Relaxed structures: SnSi3

In SnSi3, one Sn atom in 6 (site 3 of 3) was replaced by Sb, Pb or Bi. All runs used one cell of 24 atoms, in which the atoms and the lattice relaxed.

SnSi3 (Pm), relaxed in HSE06:
{"group": "Pm", "cell": {"a": 7.013, "b": 4.014, "c": 9.907, "beta": 90.09}, "sites": [["Si", "1a", 0.163, 0, 0.5571], ["Si", "1a", 0.5062, 0, 0.5216], ["Si", "1a", 0.8215, 0, 0.9209], ["Si", "1a", 0.8465, 0, 0.1597], ["Si", "1b", 0.3152, 0.5, 0.1808], ["Si", "1b", 0.6742, 0.5, 0.5932], ["Si", "1b", 0.6862, 0.5, 0.835], ["Si", "1b", 0.9921, 0.5, 0.2451], ["Si", "1b", 0.9939, 0.5, 0.4867], ["Sn", "1a", 0.146, 0, 0.8135], ["Sn", "1a", 0.5071, 0, 0.2623], ["Sn", "1b", 0.3481, 0.5, 0.9241]]}

Sb substituting for Sn (site 3 of 3) in SnSi3 (Pm), 1 in 6, relaxed in r2SCAN:
24
Lattice="0 8.0383 0 -7.0193 -4.0192 -0.0265 0.0375 4.0192 9.8835" pbc="T T T"
Sn -4.547 0.081 0.718
Sn -4.547 3.938 0.718
Si -1.274 2.01 0.764
Si -1.269 6.029 0.761
Si -2.176 -0.012 1.643
Si -2.176 4.032 1.643
Sb -5.965 -2.01 1.815
Sn -6.046 2.01 1.876
Si -2.263 4.019 4.025
Si -2.263 8.039 4.025
Si -5.855 2.01 4.408
Si -5.854 6.029 4.406
Si -3.443 2.01 4.692
Si -3.442 6.029 4.687
Si -0.035 4.022 5.068
Si -0.035 8.035 5.068
Sn -3.42 2.01 7.262
Sn -3.444 6.029 7.275
Si -0.032 4.012 7.457
Si -0.032 8.045 7.457
Si -4.79 4.005 8.057
Si -4.79 8.052 8.057
Si -1.041 6.029 8.28
Si -1.043 10.048 8.291

Sb substituting for Sn (site 3 of 3) in SnSi3 (Pm), 1 in 6, relaxed in PBEsol:
24
Lattice="0 8.0173 0 -6.9946 -4.0087 -0.0245 0.0348 4.0087 9.8472" pbc="T T T"
Sn -4.534 0.1 0.715
Sn -4.534 3.908 0.715
Si -1.263 2.004 0.76
Si -1.281 6.013 0.755
Si -2.166 -0.008 1.637
Si -2.166 4.016 1.637
Sb -5.933 -2.004 1.812
Sn -6.05 2.004 1.894
Si -2.252 4.008 4.01
Si -2.252 8.018 4.01
Si -5.833 2.004 4.42
Si -5.832 6.013 4.4
Si -3.427 2.004 4.666
Si -3.427 6.013 4.66
Si -0.039 4.01 5.049
Si -0.039 8.016 5.049
Sn -3.403 2.004 7.232
Sn -3.43 6.013 7.243
Si -0.04 4.001 7.428
Si -0.04 8.025 7.428
Si -4.776 3.994 8.021
Si -4.776 8.032 8.021
Si -1.036 6.013 8.248
Si -1.037 10.022 8.261

Sb substituting for Sn (site 3 of 3) in SnSi3 (Pm), 1 in 6, relaxed in HSE06:
24
Lattice="0 8.0259 0 -7.0085 -4.0129 -0.0267 0.0378 4.0129 9.8696" pbc="T T T"
Sn -4.542 0.081 0.719
Sn -4.542 3.932 0.719
Si -1.269 2.006 0.763
Si -1.267 6.019 0.76
Si -2.175 -0.012 1.641
Si -2.175 4.025 1.641
Sb -5.955 -2.006 1.811
Sn -6.039 2.006 1.874
Si -2.258 4.013 4.019
Si -2.258 8.026 4.019
Si -5.845 2.006 4.402
Si -5.844 6.019 4.395
Si -3.437 2.006 4.687
Si -3.436 6.019 4.682
Si -0.035 4.016 5.059
Si -0.035 8.023 5.059
Sn -3.414 2.006 7.253
Sn -3.438 6.019 7.266
Si -0.031 4.006 7.445
Si -0.031 8.033 7.445
Si -4.78 3.999 8.047
Si -4.78 8.04 8.047
Si -1.039 6.019 8.267
Si -1.042 10.032 8.278

Pb substituting for Sn (site 3 of 3) in SnSi3 (Pm), 1 in 6, relaxed in r2SCAN:
24
Lattice="0 7.9856 0 -7.0643 -3.9928 -0.0018 0.0025 3.9928 9.9542" pbc="T T T"
Sn -4.572 0.029 0.72
Sn -4.572 3.964 0.72
Si -1.292 1.996 0.768
Si -1.262 5.989 0.777
Si -2.213 0.001 1.647
Si -2.213 3.992 1.647
Pb -6.048 -1.996 1.893
Sn -6.051 1.996 1.871
Si -2.294 3.991 4.047
Si -2.294 7.987 4.047
Si -5.908 1.996 4.421
Si -5.9 5.989 4.486
Si -3.487 1.996 4.754
Si -3.479 5.989 4.75
Si -0.051 3.997 5.12
Si -0.051 7.982 5.12
Sn -3.476 1.996 7.334
Sn -3.47 5.989 7.323
Si -0.058 3.996 7.517
Si -0.058 7.982 7.517
Si -4.846 3.997 8.135
Si -4.846 7.981 8.135
Si -1.089 5.989 8.367
Si -1.087 9.982 8.362

Pb substituting for Sn (site 3 of 3) in SnSi3 (Pm), 1 in 6, relaxed in PBEsol:
24
Lattice="0 7.918 0 -7.0589 -3.959 0.0019 -0.0027 3.959 9.9333" pbc="T T T"
Sn -4.559 0.044 0.703
Sn -4.559 3.915 0.703
Si -1.282 1.98 0.766
Si -1.273 5.939 0.77
Si -2.207 0.005 1.649
Si -2.207 3.954 1.649
Pb -6.04 -1.98 1.919
Sn -6.073 1.98 1.898
Si -2.286 3.956 4.038
Si -2.286 7.921 4.038
Si -5.9 1.98 4.444
Si -5.89 5.939 4.516
Si -3.484 1.98 4.736
Si -3.473 5.939 4.729
Si -0.065 3.963 5.11
Si -0.065 7.914 5.11
Sn -3.471 1.98 7.312
Sn -3.458 5.939 7.297
Si -0.071 3.962 7.496
Si -0.071 7.915 7.496
Si -4.857 3.967 8.104
Si -4.857 7.911 8.104
Si -1.093 9.898 8.345
Si -1.093 5.939 8.354

Pb substituting for Sn (site 3 of 3) in SnSi3 (Pm), 1 in 6, relaxed in HSE06:
24
Lattice="0 8.0066 0 -7.0381 -4.0033 -0.0034 0.0048 4.0033 9.9348" pbc="T T T"
Sn -4.565 0.026 0.726
Sn -4.565 3.977 0.726
Si -1.285 2.002 0.772
Si -1.257 6.005 0.779
Si -2.207 0 1.64
Si -2.207 4.003 1.64
Pb -6.018 -2.002 1.878
Sn -6.02 2.002 1.857
Si -2.287 4.002 4.038
Si -2.287 8.008 4.038
Si -5.886 2.002 4.402
Si -5.88 6.005 4.46
Si -3.472 2.002 4.749
Si -3.464 6.005 4.746
Si -0.047 4.007 5.108
Si -0.047 8.003 5.108
Sn -3.464 2.002 7.323
Sn -3.458 6.005 7.314
Si -0.056 4.007 7.502
Si -0.056 8.003 7.502
Si -4.82 4.007 8.122
Si -4.82 8.003 8.122
Si -1.079 10.008 8.346
Si -1.082 6.005 8.35

Bi substituting for Sn (site 3 of 3) in SnSi3 (Pm), 1 in 6, relaxed in r2SCAN:
24
Lattice="0 8.0405 0 -7.0373 -4.0203 -0.0273 0.0386 4.0203 9.9363" pbc="T T T"
Sn -4.537 0.114 0.689
Si -1.324 2.01 0.747
Sn -4.537 3.906 0.689
Si -1.268 6.03 0.766
Si -2.187 -0.009 1.647
Si -2.187 4.03 1.647
Bi -5.977 -2.01 1.846
Sn -6.056 2.01 1.879
Si -2.267 4.019 4.038
Si -2.267 8.042 4.038
Si -5.869 2.01 4.421
Si -5.858 6.03 4.52
Si -3.451 2.01 4.722
Si -3.442 6.03 4.712
Si -0.037 4.027 5.112
Si -0.037 8.034 5.112
Sn -3.432 2.01 7.301
Sn -3.443 6.03 7.292
Si -0.035 4.019 7.504
Si -0.035 8.042 7.504
Si -4.8 4.015 8.086
Si -4.8 8.045 8.086
Si -1.054 6.03 8.332
Si -1.049 10.051 8.338

Bi substituting for Sn (site 3 of 3) in SnSi3 (Pm), 1 in 6, relaxed in PBEsol:
24
Lattice="0 8.0067 0 -7.0152 -4.0034 -0.0241 0.0341 4.0034 9.9038" pbc="T T T"
Sn -4.52 0.153 0.681
Si -1.294 2.002 0.749
Sn -4.52 3.85 0.681
Si -1.292 6.005 0.757
Si -2.176 0 1.645
Si -2.176 4.004 1.645
Bi -5.926 -2.002 1.846
Sn -6.08 2.002 1.905
Si -2.257 4.001 4.025
Si -2.257 8.009 4.025
Si -5.85 2.002 4.439
Si -5.839 6.005 4.519
Si -3.439 2.002 4.7
Si -3.428 6.005 4.684
Si -0.045 4.009 5.095
Si -0.045 8.001 5.095
Sn -3.422 2.002 7.275
Sn -3.427 6.005 7.26
Si -0.047 4.001 7.477
Si -0.047 8.009 7.477
Si -4.794 4.002 8.051
Si -4.794 8.008 8.051
Si -1.051 6.005 8.307
Si -1.05 10.008 8.31

Bi substituting for Sn (site 3 of 3) in SnSi3 (Pm), 1 in 6, relaxed in HSE06:
24
Lattice="0 8.0281 0 -7.0244 -4.014 -0.0279 0.0394 4.014 9.9223" pbc="T T T"
Sn -4.531 0.115 0.69
Si -1.318 2.007 0.747
Sn -4.531 3.899 0.69
Si -1.266 6.021 0.765
Si -2.185 -0.009 1.645
Si -2.185 4.023 1.645
Bi -5.965 -2.007 1.84
Sn -6.047 2.007 1.877
Si -2.261 4.014 4.032
Si -2.261 8.028 4.032
Si -5.857 2.007 4.413
Si -5.846 6.021 4.506
Si -3.443 2.007 4.719
Si -3.435 6.021 4.707
Si -0.035 4.021 5.103
Si -0.035 8.021 5.103
Sn -3.425 2.007 7.292
Sn -3.436 6.021 7.283
Si -0.034 4.012 7.492
Si -0.034 8.03 7.492
Si -4.789 4.009 8.076
Si -4.789 8.033 8.076
Si -1.052 6.021 8.32
Si -1.048 10.035 8.324
